Computed properties of InGaCl6 (C2)

InGaCl6 was derived from InAlCl6 (C2) by replacing Al by Ga.

The geometry is from HSE06+D3 (VASP, 450 eV cutoff) under symmetry constraints. Values from r2SCAN+D3(BJ) (VASP) and the machine-learned potential PET-OMat-S+D3(BJ) follow a separate relaxation.

Computing times, on virtual CPUs of a shared AMD EPYC server
Method | k-points | One run
HSE06+D3 (VASP) | 2×2×2 | 5.5 min on 1 CPU
r2SCAN+D3(BJ) (VASP) | 5×5×4 | 4.5 min on 1 CPU
r2SCAN (VASP) | 5×5×4 | 6.5 min on 1 CPU
RS-DDH (VASP) | 3×3×3 | 2.9 min on 8 CPUs
HSE06+BSE (VASP) | 5×5×4 | 14 min on 16 CPUs
PET-OMat-S+D3(BJ) | n/a | under 1 s on 1 CPU
One run is the wall time to compute the 8-atom cell from scratch, at fixed geometry with those k-points, plus any analysis of its bands, orbitals and charges, which differs between methods. One run of RS-DDH (VASP) leaves out the run for its permittivity. Semilocal runs correct the energies, forces and stresses of HSE06+D3 (VASP) for a coarse k-mesh, and a single run's time leaves them out. The time of a method with +BSE in its name includes its semilocal bands and screening, but not the run whose gap it borrows.

HSE06+D3 (VASP): In tests on layered crystals, this functional mostly had a layer's own lattice within 1%, but put the layers 2 to 3% too far apart. The HSE06+D3 k-mesh is coarse, which can put its gap about 0.1 eV off.

data_InGaCl6
_symmetry_space_group_name_H-M 'C2'
_symmetry_Int_Tables_number 5
_cell_length_a 6.265
_cell_length_b 10.849
_cell_length_c 6.398
_cell_angle_alpha 90
_cell_angle_beta 108.64
_cell_angle_gamma 90
loop_
_atom_site_label
_atom_site_fract_x
_atom_site_fract_y
_atom_site_fract_z
Ga1 0 0.6669 0
Cl1 0.2164 0.8246 0.2305
Cl2 0.266 0.1598 0.2269
Cl3 0.2395 0.5165 0.229
In1 0 0.9998 0

At 0 K, rev-vdW-DF2 in the program VASP finds no imaginary vibration at the zone centre.

Property | Method and value
Band gap (eV) | HSE06+D3 gives 5.17, r2SCAN+D3(BJ) gives 4.23
Formation energy (eV/atom) | r2SCAN+D3(BJ) gives −1.377, PET-OMat-S+D3(BJ) gives −1.388
Volume per atom (Å³) | HSE06+D3 gives 25.75, r2SCAN+D3(BJ) gives 24.61, PET-OMat-S+D3(BJ) gives 25.08
Bulk modulus (GPa) | HSE06+D3 gives 15, r2SCAN+D3(BJ) gives 20, PET-OMat-S+D3(BJ) gives 17

In HSE06+D3 the gap is indirect; the valence edge is mainly Cl p; the conduction edge is mainly In s, Cl p and Ga s. vdW-DF2 typically makes a semiconductor's gap 1.0 eV too narrow. VdW-DF2 in the program VASP disagrees on the band gap, giving 2.72 eV. Excitons were added by the Bethe-Salpeter equation (HSE06+BSE, in VASP), on PBEsol bands moved rigidly to the gap of HSE06+D3. In tests, such excitons' binding energies lay up to 35% above those of published calculations. The ions are held still. In a polar crystal their screening weakens the real binding, at times severalfold if it is well under 1 eV. The equation's k-mesh and limited bands can put its refractive index 5% off, or 10% near the absorption edge. HSE06's gap is often 1 to 3 eV too narrow in a wide-gap crystal, and about 1 eV in a thin film, which puts the excitons too low by as much, and an index up to 15% too high. In HSE06+BSE, the lowest direct exciton's binding energy is 1.28 eV, the lowest bright exciton's energy is 4.45 eV and the mean refractive index at 589 nm is 1.98. The binding energy counts from the smallest direct gap, and that exciton is dark or weak.